Relaxed structures: Cd3AlGaSnO8

Biaxial strain was applied to Cd3AlGaSnO8 in the (010) plane. Positive strain is tensile. Indices refer to the conventional cell of the ordered crystal (Cm). The atoms and the rest of the lattice relaxed, so that the only stress is the imposed one.

Cd3AlGaSnO8 (Cm), -2% biaxial strain in the (010) plane, relaxed in PBE (VASP):
{"group": "Cm", "cell": {"a": 17.975, "b": 3.451, "c": 5.845, "beta": 97.15}, "sites": [["Al", "2a", 0.326, 0.5, 0.6146], ["Cd", "2a", 0.1658, 0, 0.3883], ["Cd", "2a", 0.17, 0.5, 0.876], ["Cd", "2a", 0.4845, 0, 0.4972], ["Ga", "2a", 0.3215, 0, 0.109], ["O", "2a", 0.0452, 0, 0.3253], ["O", "2a", 0.0488, 0.5, 0.8824], ["O", "2a", 0.2147, 0, 0.0694], ["O", "2a", 0.2219, 0.5, 0.5582], ["O", "2a", 0.3217, 0.5, 0.9381], ["O", "2a", 0.3303, 0, 0.4556], ["O", "2a", 0.4304, 0, 0.1128], ["O", "2a", 0.4308, 0.5, 0.6746], ["Sn", "2a", 0.4883, 0.5, 0.9983]]}

Cd3AlGaSnO8 (Cm), -1% biaxial strain in the (010) plane, relaxed in PBE (VASP):
{"group": "Cm", "cell": {"a": 18.158, "b": 3.408, "c": 5.904, "beta": 97.15}, "sites": [["Al", "2a", 0.174, 0, 0.3863], ["Cd", "2a", 0.0159, 0.5, 0.503], ["Cd", "2a", 0.33, 0, 0.1247], ["Cd", "2a", 0.3347, 0.5, 0.6136], ["Ga", "2a", 0.1785, 0.5, 0.8923], ["O", "2a", 0.0696, 0.5, 0.8856], ["O", "2a", 0.0696, 0, 0.3224], ["O", "2a", 0.1695, 0.5, 0.5472], ["O", "2a", 0.1785, 0, 0.0648], ["O", "2a", 0.2778, 0, 0.4382], ["O", "2a", 0.2848, 0.5, 0.9268], ["O", "2a", 0.4509, 0, 0.1175], ["O", "2a", 0.4546, 0.5, 0.6761], ["Sn", "2a", 0.0115, 0, 0.0014]]}

Cd3AlGaSnO8 (Cm), +1% biaxial strain in the (010) plane, relaxed in PBE (VASP):
{"group": "Cm", "cell": {"a": 18.525, "b": 3.335, "c": 6.024, "beta": 97.15}, "sites": [["Al", "2a", 0.174, 0, 0.3879], ["Cd", "2a", 0.0164, 0.5, 0.5035], ["Cd", "2a", 0.33, 0, 0.1256], ["Cd", "2a", 0.3354, 0.5, 0.617], ["Ga", "2a", 0.1786, 0.5, 0.8946], ["O", "2a", 0.0698, 0.5, 0.8828], ["O", "2a", 0.0703, 0, 0.3175], ["O", "2a", 0.1694, 0.5, 0.5513], ["O", "2a", 0.179, 0, 0.0699], ["O", "2a", 0.2776, 0, 0.4323], ["O", "2a", 0.2837, 0.5, 0.9207], ["O", "2a", 0.4506, 0, 0.1169], ["O", "2a", 0.4542, 0.5, 0.6789], ["Sn", "2a", 0.0112, 0, 0.0011]]}

Cd3AlGaSnO8 (Cm), +2% biaxial strain in the (010) plane, relaxed in PBE (VASP):
{"group": "Cm", "cell": {"a": 18.708, "b": 3.304, "c": 6.083, "beta": 97.15}, "sites": [["Al", "2a", 0.3259, 0.5, 0.6115], ["Cd", "2a", 0.1643, 0, 0.3817], ["Cd", "2a", 0.1703, 0.5, 0.8744], ["Cd", "2a", 0.4833, 0, 0.496], ["Ga", "2a", 0.3214, 0, 0.1042], ["O", "2a", 0.046, 0, 0.3197], ["O", "2a", 0.0496, 0.5, 0.8836], ["O", "2a", 0.2169, 0, 0.0821], ["O", "2a", 0.2225, 0.5, 0.5702], ["O", "2a", 0.3208, 0.5, 0.9279], ["O", "2a", 0.3307, 0, 0.4473], ["O", "2a", 0.4294, 0.5, 0.6844], ["O", "2a", 0.4301, 0, 0.1181], ["Sn", "2a", 0.4889, 0.5, 0.9989]]}

Cd3AlGaSnO8 (Cm), +2% biaxial strain in the (010) plane, other dimensions held, relaxed in PBE (VASP):
{"group": "Cm", "cell": {"a": 18.708, "b": 3.37, "c": 6.083, "beta": 97.15}, "sites": [["Al", "2a", 0.1742, 0, 0.3874], ["Cd", "2a", 0.0169, 0.5, 0.5045], ["Cd", "2a", 0.3293, 0, 0.1231], ["Cd", "2a", 0.3349, 0.5, 0.6171], ["Ga", "2a", 0.1783, 0.5, 0.8958], ["O", "2a", 0.0699, 0.5, 0.8838], ["O", "2a", 0.0703, 0, 0.3173], ["O", "2a", 0.1696, 0.5, 0.5499], ["O", "2a", 0.1792, 0, 0.07], ["O", "2a", 0.2779, 0, 0.4314], ["O", "2a", 0.2831, 0.5, 0.9203], ["O", "2a", 0.4509, 0, 0.1168], ["O", "2a", 0.4543, 0.5, 0.6809], ["Sn", "2a", 0.0112, 0, 0.0017]]}
